CoTeO3F (P21/c)

The starting structure is that of FeSeO3F (P21/c), with Fe replaced by Co, and Se replaced by Te.

VASP relaxed the atoms and the lattice in PBE+U, with PBE PAW potentials (O, F, Co, Te), a 520 eV cutoff, Gaussian smearing of 0.05 eV, U = 3.32 eV on Co d and 5×5×2 k-points along the computed cell's own vectors. r2SCAN was run once at that geometry, with no U, from the same starting spins. The spins are collinear and spin–orbit coupling is left out, so no moment has an orbital part. An atom's moment is the part within a sphere round it, so the atoms' moments needn't add up to the cell's. In a test, such moments on V to Ni lay typically 0.2 to 0.4 μB from measured ordered moments. In a test, a search of spin orders like the one below ended with antiparallel spins for three in four known antiferromagnets, and with parallel ones for seven in eight ferromagnets.

Computing times, on virtual CPUs of a shared server
Method | k-points | Work | Runs | Total CPU time
PBE+U (VASP) | 5×5×2 | 1 cell of 24 atoms, relaxed | 17 | 25 h
r2SCAN (VASP) | 5×5×2 | 1 cell of 24 atoms, fixed geometry | 1 | 1.7 h
A total includes any relaxation, mostly from another method's geometry, and further runs for band edges, spin states, other properties or references, whose cells and meshes can differ.

The PBE+U formation energy is against the pure elements, each relaxed by the same method but with no U on Co. It includes the fitted corrections of Wang et al. (2021) that the Materials Project uses: −0.687 eV for each O, −0.462 eV for each F and −1.638 eV for each Co. In a test on known compounds, such values lay typically 0.05 eV per atom from measured enthalpies, and over 0.18 in one case of ten. It doesn't show whether the crystal is stable against other compounds.

Property | Method and value
Net spin moment of the 24-atom cell | PBE+U gives 0.00 μB, r2SCAN gives 0.00 μB
Formation energy | PBE+U gives −1.611 eV/atom
Volume | PBE+U gives 13.27 Å³ per atom

In PBE+U the state given has antiparallel spins that cancel, and a gap at the computed k-points. Its spins started with sizes of 4 μB on Co. The crystal was first relaxed from a start with parallel spins, and two other patterns of signs were then tried at that geometry. The lower lay 28 meV per atom of Co below the first state, so it was relaxed in its turn and is the one given. The first had parallel spins, with a net moment of 16.00 μB for this cell. An order that wasn't tried may lie lower. The same was done from low starting moments on Co, which ended 32 meV per atom higher, with no moment on Co. The relaxation kept the symmetry of the atoms and their starting spins. Any distortions of under 0.02 Å were then averaged out.

The crystal is monoclinic (P21/c). Its 24-atom cell in POSCAR format:
CoTeO3F
1.0
5.0111 0 -0.0844
0 5.1122 0
-3.5813 0 12.4966
O F Co Te
12 4 4 4
Direct
0.0538 0.6161 0.3424
0.0538 0.8839 0.8424
0.9462 0.3839 0.6576
0.9462 0.1161 0.1576
0.6276 0.4368 0.4308
0.6276 0.0632 0.9308
0.3724 0.5632 0.5692
0.3724 0.9368 0.0692
0.5598 0.4358 0.2005
0.5598 0.0642 0.7005
0.4402 0.5642 0.7995
0.4402 0.9358 0.2995
0.74 0.5765 0.0145
0.74 0.9235 0.5145
0.26 0.4235 0.9855
0.26 0.0765 0.4855
0.6158 0.242 0.0692
0.6158 0.258 0.5692
0.3842 0.758 0.9308
0.3842 0.742 0.4308
0.8091 0.303 0.3293
0.8091 0.197 0.8293
0.1909 0.697 0.6707
0.1909 0.803 0.1707

Spin moments in μB, in the same order of atoms:
PBE+U: −0.22 −0.22 0.22 0.22 −0.01 −0.01 0.01 0.01 0.06 0.06 −0.06 −0.06 −0.01 −0.01 0.01 0.01 3.10 3.10 −3.10 −3.10 −0.02 −0.02 0.02 0.02
r2SCAN: −0.26 −0.26 0.26 0.26 −0.01 −0.01 0.01 0.01 0.06 0.06 −0.06 −0.06 −0.01 −0.01 0.01 0.01 3.05 3.05 −3.05 −3.05 −0.02 −0.02 0.02 0.02